Pb2MnNiO5 (Ima2)

The starting structure is that of Ca2MnAlO5 (Ima2), with Mn replaced by Ni, Al replaced by Mn, and Ca replaced by Pb.

Method
VASP relaxed the atoms and the lattice in PBE+U, with PBE PAW potentials (O, Mn_pv, Ni_pv, Pb_d), a 520 eV cutoff, Gaussian smearing of 0.05 eV, U = 3.9 eV on Mn d, U = 6.2 eV on Ni d and 4×4×4 k-points along the computed cell's own vectors. r2SCAN was run once at that geometry, with no U, from the same starting spins. The spins are collinear and spin–orbit coupling is left out, so no moment has an orbital part. An atom's moment is the part within a sphere round it, so the atoms' moments needn't add up to the cell's. In a test, such moments on V to Ni lay typically 0.2 to 0.4 μB from measured ordered moments. In a test, a search of spin orders like the one below ended with antiparallel spins for three in four known antiferromagnets, and with parallel ones for seven in eight ferromagnets.

Computing times, on virtual CPUs of a shared Intel Xeon server
Method | k-points | Work | Runs | Total CPU time
PBE+U (VASP) | 4×4×4 | 1 cell of 18 atoms, relaxed | 26 | 14 h
r2SCAN (VASP) | 4×4×4 | 1 cell of 18 atoms, fixed geometry | 1 | 69 min
A total includes any relaxation, mostly from another method's geometry, and further runs for band edges, spin states, other properties or references, whose cells and meshes can differ.

In a metal, r2SCAN tends to overstate moments. The PBE+U formation energy is against the pure elements, each relaxed by the same method but with no U on Mn or Ni. It includes the fitted corrections of Wang et al. (2021) that the Materials Project uses: −0.687 eV for each O, −1.668 eV for each Mn and −2.541 eV for each Ni. In a test on known compounds, such values lay typically 0.05 eV per atom from measured enthalpies, and over 0.18 in one case of ten. It doesn't show whether the crystal is stable against other compounds.

Structure
The crystal is orthorhombic (Ima2). Its 18-atom cell in fractional coordinates:
a, b, c = 5.66, 5.652, 8.988 Å; α, β, γ = 71.67°, 71.65°, 90°
O 0.1187 0.3767 0.5
O 0.6187 0.6233 0.5
O 0.3725 0.894 0.2782
O 0.6507 0.106 0.7218
O 0.8725 0.3278 0.2782
O 0.1507 0.6722 0.7218
O 0.2535 0.2585 0.9945
O 0.248 0.7415 0.0055
O 0.748 0.7531 0.0055
O 0.7535 0.2469 0.9945
Mn 0.7878 0.3113 0.5
Mn 0.2878 0.6887 0.5
Ni 0.4922 0 0
Ni 0.9922 0.5 0
Pb 0.8639 0.9156 0.2089
Pb 0.5728 0.6245 0.7911
Pb 0.0728 0.0844 0.7911
Pb 0.3639 0.3755 0.2089

Spin moments in μB, in the same order of atoms:
PBE+U: −0.14 −0.14 −0.09 −0.09 −0.09 −0.09 −0.11 −0.11 −0.11 −0.11 3.83 3.83 1.70 1.70 −0.05 −0.05 −0.05 −0.05
r2SCAN: −0.06 −0.06 −0.01 −0.01 −0.01 −0.01 −0.04 −0.04 −0.04 −0.04 3.55 3.55 1.47 1.47 −0.03 −0.03 −0.03 −0.03

Results
Net spin moment of the 18-atom cell: PBE+U gives 10.00 μB, r2SCAN gives 10.00 μB
Formation energy: PBE+U gives −1.380 eV/atom
Volume: PBE+U gives 14.31 Å³ per atom

In PBE+U the state given has parallel spins, and no gap or one of under 0.1 eV. Its spins started with sizes of 5 μB on Mn and 1 μB on Ni. The crystal was first relaxed from a start with parallel spins, and two other patterns of signs were then tried at that geometry. The first state is the one given. The nearest other had antiparallel spins that don't cancel, with a net moment of 3.01 μB for this cell, and lay within 1 meV per atom of Mn or Ni of it, above or below. So small a difference leaves the true order open. The relaxation kept the symmetry of the atoms and their starting spins. Any distortions of under 0.02 Å were then averaged out.